Relaxed structures: SrTaP2O8

Biaxial strain was applied to SrTaP2O8 in the (001) plane. Positive strain is tensile. Indices refer to the conventional cell of the ordered crystal (C2/m). The atoms and the rest of the lattice relaxed, so that the only stress is the imposed one.

SrTaP2O8 (C2/m), relaxed in PBEsol:
{"group": "C2/m", "cell": {"a": 8.24, "b": 5.323, "c": 7.403, "beta": 92.84}, "sites": [["O", "4i", 0.2059, 0.5, 0.0902], ["O", "4i", 0.2346, 0, 0.5633], ["O", "8j", 0.0309, 0.2592, 0.2976], ["P", "4i", 0.1371, 0.5, 0.2753], ["Sr", "2a", 0, 0, 0], ["Ta", "2c", 0, 0, 0.5]]}

SrTaP2O8 (C2/m), -2% biaxial strain in the (001) plane, relaxed in PBEsol:
{"group": "C2/m", "cell": {"a": 8.076, "b": 5.216, "c": 7.572, "beta": 93.72}, "sites": [["O", "4i", 0.202, 0.5, 0.0939], ["O", "4i", 0.2388, 0, 0.5639], ["O", "8j", 0.0252, 0.2544, 0.2944], ["P", "4i", 0.1325, 0.5, 0.2743], ["Sr", "2a", 0, 0, 0], ["Ta", "2c", 0, 0, 0.5]]}

SrTaP2O8 (C2/m), -2% biaxial strain in the (001) plane, relaxed in r2SCAN:
{"group": "C2/m", "cell": {"a": 8.075, "b": 5.185, "c": 7.661, "beta": 94.42}, "sites": [["O", "4i", 0.1988, 0.5, 0.0964], ["O", "4i", 0.2378, 0, 0.5678], ["O", "8j", 0.0255, 0.2544, 0.2942], ["P", "4i", 0.1311, 0.5, 0.2738], ["Sr", "2a", 0, 0, 0], ["Ta", "2c", 0, 0, 0.5]]}

SrTaP2O8 (C2/m), -2% biaxial strain in the (001) plane, relaxed in HSE06:
{"group": "C2/m", "cell": {"a": 8.172, "b": 5.165, "c": 7.699, "beta": 93.78}, "sites": [["O", "4i", 0.2017, 0.5, 0.096], ["O", "4i", 0.2321, 0, 0.5734], ["O", "8j", 0.0324, 0.254, 0.2959], ["P", "4i", 0.1362, 0.5, 0.2735], ["Sr", "2a", 0, 0, 0], ["Ta", "2c", 0, 0, 0.5]]}

SrTaP2O8 (C2/m), -1% biaxial strain in the (001) plane, relaxed in PBEsol:
{"group": "C2/m", "cell": {"a": 8.158, "b": 5.269, "c": 7.489, "beta": 93.29}, "sites": [["O", "4i", 0.2039, 0.5, 0.0921], ["O", "4i", 0.2367, 0, 0.5636], ["O", "8j", 0.0281, 0.2568, 0.2959], ["P", "4i", 0.1348, 0.5, 0.2747], ["Sr", "2a", 0, 0, 0], ["Ta", "2c", 0, 0, 0.5]]}

SrTaP2O8 (C2/m), -1% biaxial strain in the (001) plane, relaxed in r2SCAN:
{"group": "C2/m", "cell": {"a": 8.156, "b": 5.238, "c": 7.584, "beta": 94.06}, "sites": [["O", "4i", 0.2005, 0.5, 0.0947], ["O", "4i", 0.2356, 0, 0.5678], ["O", "8j", 0.0285, 0.2566, 0.2955], ["P", "4i", 0.1334, 0.5, 0.2741], ["Sr", "2a", 0, 0, 0], ["Ta", "2c", 0, 0, 0.5]]}

SrTaP2O8 (C2/m), -1% biaxial strain in the (001) plane, relaxed in HSE06:
{"group": "C2/m", "cell": {"a": 8.256, "b": 5.217, "c": 7.624, "beta": 93.39}, "sites": [["O", "4i", 0.2032, 0.5, 0.094], ["O", "4i", 0.2298, 0, 0.574], ["O", "8j", 0.0354, 0.2562, 0.2972], ["P", "4i", 0.1384, 0.5, 0.2736], ["Sr", "2a", 0, 0, 0], ["Ta", "2c", 0, 0, 0.5]]}

SrTaP2O8 (C2/m), +1% biaxial strain in the (001) plane, relaxed in PBEsol:
{"group": "C2/m", "cell": {"a": 8.323, "b": 5.376, "c": 7.316, "beta": 92.36}, "sites": [["O", "4i", 0.2077, 0.5, 0.088], ["O", "4i", 0.2323, 0, 0.5633], ["O", "8j", 0.0338, 0.2615, 0.2992], ["P", "4i", 0.1394, 0.5, 0.2757], ["Sr", "2a", 0, 0, 0], ["Ta", "2c", 0, 0, 0.5]]}

SrTaP2O8 (C2/m), +1% biaxial strain in the (001) plane, relaxed in r2SCAN:
{"group": "C2/m", "cell": {"a": 8.32, "b": 5.344, "c": 7.409, "beta": 93.17}, "sites": [["O", "4i", 0.2042, 0.5, 0.0908], ["O", "4i", 0.2316, 0, 0.5672], ["O", "8j", 0.0341, 0.2614, 0.2987], ["P", "4i", 0.138, 0.5, 0.2752], ["Sr", "2a", 0, 0, 0], ["Ta", "2c", 0, 0, 0.5]]}

SrTaP2O8 (C2/m), +1% biaxial strain in the (001) plane, relaxed in HSE06:
{"group": "C2/m", "cell": {"a": 8.422, "b": 5.323, "c": 7.455, "beta": 92.53}, "sites": [["O", "4i", 0.2063, 0.5, 0.0898], ["O", "4i", 0.2256, 0, 0.5746], ["O", "8j", 0.0409, 0.2609, 0.3004], ["P", "4i", 0.1427, 0.5, 0.2742], ["Sr", "2a", 0, 0, 0], ["Ta", "2c", 0, 0, 0.5]]}

SrTaP2O8 (C2/m), +2% biaxial strain in the (001) plane, relaxed in PBEsol:
{"group": "C2/m", "cell": {"a": 8.406, "b": 5.429, "c": 7.232, "beta": 91.89}, "sites": [["O", "4i", 0.2095, 0.5, 0.0859], ["O", "4i", 0.23, 0, 0.5635], ["O", "8j", 0.0367, 0.2636, 0.3009], ["P", "4i", 0.1416, 0.5, 0.2762], ["Sr", "2a", 0, 0, 0], ["Ta", "2c", 0, 0, 0.5]]}

SrTaP2O8 (C2/m), +2% biaxial strain in the (001) plane, relaxed in r2SCAN:
{"group": "C2/m", "cell": {"a": 8.402, "b": 5.397, "c": 7.318, "beta": 92.67}, "sites": [["O", "4i", 0.2059, 0.5, 0.0886], ["O", "4i", 0.2296, 0, 0.5671], ["O", "8j", 0.0368, 0.2638, 0.3006], ["P", "4i", 0.1402, 0.5, 0.2757], ["Sr", "2a", 0, 0, 0], ["Ta", "2c", 0, 0, 0.5]]}

SrTaP2O8 (C2/m), +2% biaxial strain in the (001) plane, relaxed in HSE06:
{"group": "C2/m", "cell": {"a": 8.506, "b": 5.376, "c": 7.364, "beta": 92.04}, "sites": [["O", "4i", 0.208, 0.5, 0.0876], ["O", "4i", 0.2237, 0, 0.5746], ["O", "8j", 0.0435, 0.2633, 0.3022], ["P", "4i", 0.1449, 0.5, 0.2747], ["Sr", "2a", 0, 0, 0], ["Ta", "2c", 0, 0, 0.5]]}

SrTaP2O8 (C2/m), +2% biaxial strain in the (001) plane, other dimensions held, relaxed in PBEsol:
{"group": "C2/m", "cell": {"a": 8.405, "b": 5.429, "c": 7.403, "beta": 92.9}, "sites": [["O", "4i", 0.2063, 0.5, 0.0922], ["O", "4i", 0.2297, 0, 0.5649], ["O", "8j", 0.0362, 0.2622, 0.302], ["P", "4i", 0.1396, 0.5, 0.2779], ["Sr", "2a", 0, 0, 0], ["Ta", "2c", 0, 0, 0.5]]}

SrTaP2O8 (C2/m), +2% biaxial strain in the (001) plane, other dimensions held, relaxed in r2SCAN:
{"group": "C2/m", "cell": {"a": 8.403, "b": 5.397, "c": 7.5, "beta": 93.69}, "sites": [["O", "4i", 0.2019, 0.5, 0.0941], ["O", "4i", 0.2288, 0, 0.5697], ["O", "8j", 0.0363, 0.2622, 0.3015], ["P", "4i", 0.138, 0.5, 0.2769], ["Sr", "2a", 0, 0, 0], ["Ta", "2c", 0, 0, 0.5]]}

SrTaP2O8 (C2/m), +2% biaxial strain in the (001) plane, other dimensions held, relaxed in HSE06:
{"group": "C2/m", "cell": {"a": 8.506, "b": 5.376, "c": 7.542, "beta": 93.01}, "sites": [["O", "4i", 0.2039, 0.5, 0.0932], ["O", "4i", 0.223, 0, 0.5767], ["O", "8j", 0.043, 0.2619, 0.3035], ["P", "4i", 0.1428, 0.5, 0.2762], ["Sr", "2a", 0, 0, 0], ["Ta", "2c", 0, 0, 0.5]]}
